Relaxed structures from a DFT study of Al on C's site in SiC (F-43m)

They can include metastable forms and reference structures, such as a clean host or a free molecule. Learned potentials proposed many of the starting structures, and made any amorphous part.

A periodic cell (AlC35Si36, charge +3, net moment 2 μB), relaxed in DD-RSH-CAM:
72
Lattice="0 -4.3567 8.7134 8.7134 0 4.3567 -4.3567 8.7134 0" pbc="T T T"
C -1.174 3.313 1.052
Al 1.908 1.896 1.903
Si -2.233 4.381 2.181
Si 0.028 6.486 2.175
Si 2.285 -0.319 2.288
Si -0.322 2.272 2.27
C 3.255 1.086 3.25
C 1.102 3.238 3.234
C 1.054 -1.176 3.315
C -1.174 1.052 3.311
C -1.091 5.423 3.259
C 3.272 5.448 3.272
C 1.087 7.615 3.256
Si 6.502 2.172 4.348
Si 2.173 6.529 4.343
Si -0.018 -0.017 4.356
Si 4.367 -0.028 4.362
Si 2.177 2.174 4.445
Si -0.019 4.348 4.357
Si 4.35 4.348 4.355
Si -2.182 6.479 4.389
C 3.261 -1.101 5.428
C 1.067 1.087 5.426
C 5.43 1.081 5.437
C -1.095 3.243 5.43
C 3.271 3.262 5.448
C 1.112 5.43 5.411
C 5.415 5.449 5.437
C -3.28 5.41 5.454
C 3.273 7.641 5.465
Si -0.018 -2.186 6.493
Si 2.178 0.021 6.489
Si 6.494 -0.013 6.536
Si -0.016 2.168 6.533
Si 4.353 2.169 6.539
Si -2.179 4.33 6.508
Si 2.172 4.345 6.533
Si 0.03 6.523 6.484
Si 4.331 6.503 6.537
C 1.051 -1.051 7.535
C -1.041 5.403 7.544
C 5.425 -1.112 7.615
C -1.101 1.071 7.606
C 3.256 1.072 7.614
C -3.252 3.274 7.645
C 1.084 3.251 7.609
C 5.43 3.259 7.622
C 3.249 5.427 7.616
Si 2.272 -2.088 8.391
Si 6.533 -2.19 8.69
Si -0.013 -0.004 8.693
Si 4.356 -0.001 8.688
Si -2.183 2.136 8.704
Si 2.177 2.174 8.694
Si 6.482 2.172 8.741
Si 0.01 4.332 8.698
Si 4.34 4.344 8.707
C 5.456 -3.291 9.785
C 3.25 -1.128 9.805
C 7.602 -1.103 9.784
C 1.094 1.067 9.777
C 5.412 1.075 9.823
C -1.043 3.181 9.769
C 3.261 3.254 9.799
Si 4.455 -2.196 10.879
Si 6.53 -0.011 10.88
Si 2.184 0.081 10.877
Si 4.341 2.172 10.883
Si 2.178 4.332 10.877
C 7.627 -3.252 11.987
C 5.437 -1.092 11.974
Si 4.265 4.274 12.982

A periodic cell (AlC35Si36, charge +2, net moment 3 μB), relaxed in DD-RSH-CAM:
72
Lattice="0 -4.3567 8.7134 8.7134 0 4.3567 -4.3567 8.7134 0" pbc="T T T"
Al 1.095 1.088 1.095
C -1.136 3.32 1.078
Si -2.223 4.399 2.189
Si 0.036 6.49 2.181
Si 2.405 -0.226 2.405
Si -0.222 2.409 2.398
C 1.077 -1.134 3.318
C -1.128 1.087 3.315
C 3.318 1.101 3.312
C 1.104 3.317 3.308
C -1.091 5.444 3.277
C 3.265 5.44 3.264
C 1.091 7.615 3.265
Si 2.153 6.494 4.348
Si 0 0.008 4.379
Si 4.403 -0.002 4.393
Si 2.185 2.191 4.371
Si 6.517 2.185 4.358
Si -0.008 4.383 4.398
Si 4.353 4.356 4.354
Si -2.175 6.5 4.403
C 3.277 -1.087 5.447
C 1.086 1.113 5.43
C 3.274 3.272 5.447
C 5.425 5.462 5.444
C 5.464 1.099 5.464
C -1.093 3.271 5.452
C -3.276 5.428 5.464
C 1.099 5.441 5.45
C 3.22 7.586 5.456
Si -0.006 -2.178 6.516
Si 2.189 0.047 6.494
Si 6.528 0.009 6.541
Si -0.003 2.185 6.537
Si 4.361 2.191 6.537
Si -2.186 4.35 6.529
Si 2.186 4.353 6.541
Si 0.043 6.545 6.51
Si 4.346 6.524 6.54
C 5.452 -1.084 7.622
C 1.077 -1.041 7.571
C -1.09 1.091 7.62
C 3.275 1.094 7.616
C -3.265 3.219 7.585
C 1.09 3.264 7.619
C 5.442 3.276 7.632
C -1.051 5.436 7.578
C 3.264 5.446 7.629
Si 2.397 -1.951 8.486
Si 6.537 -2.174 8.709
Si 0.001 0.021 8.708
Si 4.394 0.033 8.698
Si -2.184 2.158 8.713
Si 2.18 2.176 8.702
Si 0.014 4.353 8.703
Si 4.345 4.357 8.717
Si 6.501 2.195 8.753
C 5.43 -3.264 9.78
C 7.62 -1.087 9.801
C 3.317 -1.049 9.81
C 1.107 1.071 9.794
C 5.447 1.087 9.81
C -1.044 3.217 9.79
C 3.259 3.26 9.798
Si 2.139 4.349 10.848
Si 4.38 -2.178 10.887
Si 2.186 0.008 10.885
Si 6.538 -0.001 10.896
Si 4.34 2.141 10.858
C 7.571 -3.256 11.933
C 5.445 -1.085 11.981
Si 4.132 4.142 12.849

A periodic cell (AlC35Si36, charge +1, net moment 2 μB), relaxed in DD-RSH-CAM:
72
Lattice="0 -4.3567 8.7134 8.7134 0 4.3567 -4.3567 8.7134 0" pbc="T T T"
Al 1.092 1.134 1.1
C -1.155 3.335 1.087
Si -2.221 4.398 2.187
Si 0.039 6.488 2.179
Si 2.412 -0.228 2.395
Si -0.233 2.356 2.393
C 1.076 -1.129 3.315
C 3.318 1.103 3.308
C 1.095 3.322 3.315
C -1.092 5.448 3.276
C 3.264 5.441 3.264
C 1.092 7.618 3.264
C -1.173 1.085 3.359
Si 2.157 6.497 4.344
Si -0.01 0.013 4.377
Si 4.401 0 4.391
Si 2.177 2.195 4.362
Si 6.521 2.193 4.366
Si -0.005 4.379 4.39
Si 4.353 4.359 4.355
Si -2.173 6.505 4.4
C 3.279 -1.084 5.444
C 1.088 1.112 5.426
C 3.275 3.271 5.445
C 1.109 5.444 5.439
C 5.419 5.469 5.446
C 5.464 1.1 5.466
C -1.093 3.27 5.451
C -3.274 5.43 5.464
C 3.214 7.588 5.459
Si 0.001 -2.174 6.524
Si 2.186 0.04 6.499
Si -0.002 2.184 6.533
Si 4.36 2.192 6.54
Si -2.174 4.354 6.53
Si 2.186 4.355 6.534
Si 0.051 6.541 6.499
Si 4.342 6.531 6.539
Si 6.527 0.012 6.555
C -1.007 5.432 7.536
C 5.449 -1.085 7.622
C 1.086 -1.04 7.566
C -1.087 1.089 7.62
C 3.276 1.094 7.615
C -3.263 3.222 7.586
C 1.097 3.26 7.616
C 5.437 3.28 7.635
C 3.262 5.448 7.63
Si 2.408 -2.008 8.49
Si 6.534 -2.171 8.709
Si 0.002 0.006 8.712
Si 4.389 0.03 8.704
Si -2.182 2.158 8.713
Si 2.183 2.172 8.701
Si 0.015 4.353 8.69
Si 4.346 4.359 8.718
Si 6.492 2.192 8.762
C 5.43 -3.265 9.78
C 7.618 -1.09 9.805
C 3.331 -1.042 9.804
C 1.111 1.066 9.793
C 5.436 1.092 9.821
C -1.034 3.211 9.786
C 3.257 3.263 9.8
Si 4.376 -2.171 10.882
Si 2.185 -0.007 10.884
Si 6.534 0.002 10.896
Si 4.337 2.144 10.866
Si 2.14 4.352 10.851
C 7.572 -3.252 11.936
C 5.445 -1.085 11.982
Si 4.132 4.145 12.858

A periodic cell (AlC35Si36, net moment 1 μB), relaxed in DD-RSH-CAM:
72
Lattice="0 -4.3567 8.7134 8.7134 0 4.3567 -4.3567 8.7134 0" pbc="T T T"
Al 1.133 1.104 1.124
C -1.173 3.349 1.074
Si -2.225 4.402 2.183
Si 0.039 6.482 2.176
Si -0.234 2.348 2.344
Si 2.37 -0.204 2.372
C -1.163 1.087 3.349
C 3.346 1.086 3.337
C 1.094 3.309 3.296
C -1.09 5.438 3.277
C 3.261 5.437 3.259
C 1.096 7.611 3.264
C 1.082 -1.168 3.352
Si 2.187 2.185 4.343
Si 2.164 6.501 4.344
Si -0.003 0.003 4.364
Si 4.403 -0.003 4.391
Si 6.514 2.193 4.356
Si -0.002 4.367 4.379
Si 4.35 4.361 4.353
Si -2.177 6.494 4.404
C 3.281 -1.092 5.445
C 1.09 1.118 5.411
C -1.095 3.266 5.447
C 3.272 3.27 5.442
C 1.108 5.441 5.434
C 5.411 5.472 5.447
C 5.473 1.095 5.47
C -3.277 5.415 5.474
C 3.218 7.594 5.457
Si -0.008 -2.171 6.515
Si 2.183 0.045 6.482
Si -0.003 2.18 6.525
Si 4.362 2.188 6.534
Si -2.179 4.347 6.536
Si 2.183 4.352 6.532
Si 0.042 6.533 6.502
Si 4.347 6.541 6.549
Si 6.534 0.012 6.555
C 1.077 -1.013 7.529
C -1.02 5.431 7.537
C 5.446 -1.089 7.617
C -1.096 1.092 7.612
C 3.274 1.092 7.609
C -3.271 3.226 7.595
C 1.091 3.258 7.613
C 5.434 3.278 7.631
C 3.256 5.445 7.628
Si 2.345 -2.012 8.476
Si 6.525 -2.175 8.707
Si -0.002 0.008 8.7
Si 4.379 0.02 8.701
Si -2.181 2.167 8.723
Si 2.179 2.168 8.698
Si -0.006 4.343 8.695
Si 4.344 4.357 8.718
Si 6.497 2.187 8.752
C 5.417 -3.271 9.773
C 3.32 -1.057 9.792
C 7.609 -1.088 9.796
C 1.116 1.055 9.789
C 5.429 1.093 9.814
C -1.014 3.181 9.796
C 3.252 3.26 9.796
Si 2.131 4.352 10.845
Si 4.357 -2.187 10.883
Si 2.186 -0.018 10.873
Si 6.526 0.002 10.89
Si 4.336 2.149 10.871
C 7.548 -3.249 11.912
C 5.434 -1.084 11.974
Si 4.134 4.194 12.864

A periodic cell (AlC35Si36, charge -1), relaxed in DD-RSH-CAM:
72
Lattice="0 -4.3567 8.7134 8.7134 0 4.3567 -4.3567 8.7134 0" pbc="T T T"
Al 1.093 1.089 1.093
C -1.161 3.349 1.084
Si -2.215 4.399 2.184
Si 0.031 6.489 2.178
Si -0.162 2.361 2.344
Si 2.351 -0.174 2.354
C 1.083 -1.161 3.349
C -1.147 1.094 3.339
C 3.347 1.094 3.339
C 1.1 3.347 3.334
C -1.092 5.443 3.284
C 3.265 5.44 3.264
C 1.092 7.608 3.265
Si 2.189 2.196 4.348
Si -0.001 0.006 4.36
Si 4.403 0.001 4.389
Si 6.536 2.189 4.356
Si -0.002 4.38 4.396
Si 4.356 4.367 4.356
Si -2.178 6.503 4.404
Si 2.161 6.499 4.356
C 3.283 -1.087 5.449
C 1.094 1.119 5.415
C 3.279 3.276 5.45
C 5.48 1.097 5.47
C -1.094 3.271 5.453
C -3.274 5.42 5.479
C 1.092 5.444 5.452
C 5.419 5.475 5.451
C 3.196 7.56 5.452
Si -0.009 -2.177 6.533
Si 2.184 0.04 6.491
Si 6.551 0.007 6.547
Si -0.002 2.183 6.526
Si 4.37 2.191 6.536
Si 2.18 4.357 6.538
Si 0.034 6.536 6.518
Si 4.341 6.544 6.545
Si -2.184 4.345 6.55
C 1.083 -1.014 7.54
C 5.453 -1.084 7.62
C -1.09 1.092 7.614
C 3.279 1.098 7.609
C -3.274 3.19 7.563
C 1.091 3.259 7.617
C 5.439 3.282 7.635
C -1.032 5.439 7.555
C 3.259 5.443 7.635
Si 2.341 -2.001 8.541
Si 6.526 -2.175 8.711
Si 0 0.005 8.703
Si 4.394 0.028 8.702
Si -2.184 2.175 8.711
Si 2.179 2.167 8.702
Si 6.513 2.187 8.746
Si -0.012 4.348 8.699
Si 4.346 4.357 8.726
C 5.413 -3.271 9.775
C 7.615 -1.089 9.8
C 3.345 -1.023 9.801
C 1.115 1.058 9.796
C 5.444 1.094 9.798
C -1.02 3.187 9.797
C 3.252 3.256 9.794
Si 4.36 -2.175 10.887
Si 2.193 -0.01 10.887
Si 6.532 0.006 10.888
Si 4.346 2.144 10.867
Si 2.135 4.353 10.853
C 7.542 -3.264 11.905
C 5.445 -1.08 11.981
Si 4.183 4.195 12.902

A periodic cell (AlC35Si36, charge +2, net moment 1 μB), relaxed in DD-RSH-CAM:
72
Lattice="0 -4.3567 8.7134 8.7134 0 4.3567 -4.3567 8.7134 0" pbc="T T T"
C -1.189 3.32 1.058
Al 1.818 1.828 1.815
Si -0.347 2.198 2.244
Si -2.23 4.38 2.18
Si 0.04 6.479 2.177
Si 2.31 -0.335 2.296
C 3.244 1.086 3.237
C 1.099 3.236 3.227
C 1.057 -1.177 3.316
C -1.216 1.047 3.349
C -1.09 5.425 3.261
C 3.272 5.455 3.274
C 1.092 7.619 3.258
Si 6.499 2.183 4.345
Si -0.009 4.338 4.341
Si 2.191 6.543 4.346
Si -0.027 -0.014 4.357
Si 4.365 -0.023 4.357
Si 8.678 0.016 4.35
Si 2.168 2.176 4.415
Si 4.347 4.352 4.354
Si -2.179 6.478 4.392
C 3.265 -1.099 5.425
C 1.069 1.087 5.42
C 5.43 1.083 5.436
C -1.093 3.243 5.427
C 3.269 3.259 5.44
C 1.126 5.435 5.396
C 5.412 5.454 5.439
C -3.278 5.41 5.459
C 3.279 7.658 5.469
Si -0.017 -2.181 6.502
Si 2.178 0.019 6.493
Si 6.49 -0.016 6.547
Si -0.013 2.166 6.529
Si 4.351 2.171 6.536
Si -2.169 4.327 6.513
Si 2.173 4.346 6.525
Si 0.041 6.52 6.474
Si 4.328 6.512 6.537
C 1.062 -1.054 7.533
C -0.999 5.395 7.506
C 5.419 -1.112 7.617
C -1.1 1.069 7.607
C 3.26 1.075 7.613
C 1.092 3.246 7.607
C 5.426 3.263 7.624
C 3.247 5.429 7.617
C -3.253 3.299 7.668
Si 2.287 -2.14 8.382
Si 6.527 -2.188 8.692
Si -0.01 -0.016 8.696
Si 4.347 -0.003 8.7
Si -2.182 2.142 8.704
Si 2.182 2.171 8.698
Si 0.016 4.331 8.691
Si 4.339 4.347 8.71
Si 6.473 2.173 8.751
C 5.453 -3.29 9.788
C 3.257 -1.119 9.801
C 7.599 -1.104 9.786
C 1.102 1.06 9.779
C 5.399 1.088 9.838
C -1.027 3.17 9.77
C 3.261 3.261 9.805
Si 4.426 -2.191 10.869
Si 6.522 -0.008 10.879
Si 2.19 0.058 10.878
Si 4.342 2.191 10.906
Si 2.185 4.343 10.888
C 7.629 -3.242 11.993
C 5.426 -1.093 11.97

A periodic cell (AlC35Si36, charge +4, atomic moments summing to 0.4 μB), relaxed in r2SCAN:
72
Lattice="0 -4.3567 8.7134 8.7134 0 4.3567 -4.3567 8.7134 0" pbc="T T T"
C -1.089 3.266 1.084
Si -2.206 4.363 2.21
Si 2.175 4.399 2.195
Si 0.011 6.522 2.216
Si -0.139 2.304 2.313
Si 2.312 -0.139 2.504
C 1.044 -1.111 3.321
C -1.09 1.073 3.274
C 3.281 1.131 3.317
C 1.106 3.266 3.259
C -1.105 5.456 3.274
C 3.257 5.465 3.29
C 1.069 7.634 3.277
Si 4.044 8.582 4.292
Si -0.019 0.011 4.408
Si 4.382 0.003 4.408
Si 2.169 2.204 4.398
Si 6.496 2.195 4.374
Si -0.014 4.368 4.365
Si 4.331 4.353 4.368
Si -2.18 6.515 4.402
Si 2.126 6.502 4.365
C -1.087 3.262 5.438
C 3.256 -1.082 5.461
C 1.075 1.111 5.453
C 5.44 1.105 5.473
C 3.255 3.28 5.462
C 1.067 5.436 5.458
C 5.422 5.435 5.468
C -3.298 5.454 5.451
C 3.178 7.566 5.496
Si -2.186 4.36 6.417
Si -0.014 -2.167 6.547
Si 4.372 -2.151 6.524
Si 2.182 0.048 6.525
Si -0.006 2.187 6.549
Si 2.179 4.367 6.543
Si 6.495 0.002 6.561
Si 4.342 2.197 6.55
Si 4.328 6.515 6.556
C 1.064 -1.036 7.611
C -1.094 1.092 7.632
C 3.264 1.104 7.635
C 1.093 3.266 7.626
C 5.435 3.273 7.639
C -1.1 5.44 7.622
C 3.25 5.45 7.641
C 5.426 -1.084 7.651
C -3.273 3.291 7.651
Si 2.323 -1.873 8.631
Si 6.539 -2.159 8.725
Si -0.006 0.027 8.729
Si 4.386 0.059 8.72
Si -2.203 2.066 8.723
Si 2.182 2.185 8.721
Si 6.515 2.195 8.726
Si 0.115 4.376 8.71
Si 4.33 4.359 8.714
Al -2.396 4.594 8.908
C 5.442 -3.242 9.816
C 7.612 -1.081 9.827
C 3.321 -0.995 9.849
C 1.072 1.113 9.811
C 5.457 1.116 9.827
C -1.135 3.312 9.799
C 3.257 3.277 9.818
Si 4.367 -2.15 10.908
Si 6.522 0 10.907
Si 4.321 2.166 10.877
Si 2.148 4.357 10.882
C 7.57 -3.238 11.978
C 5.433 -1.074 12.002
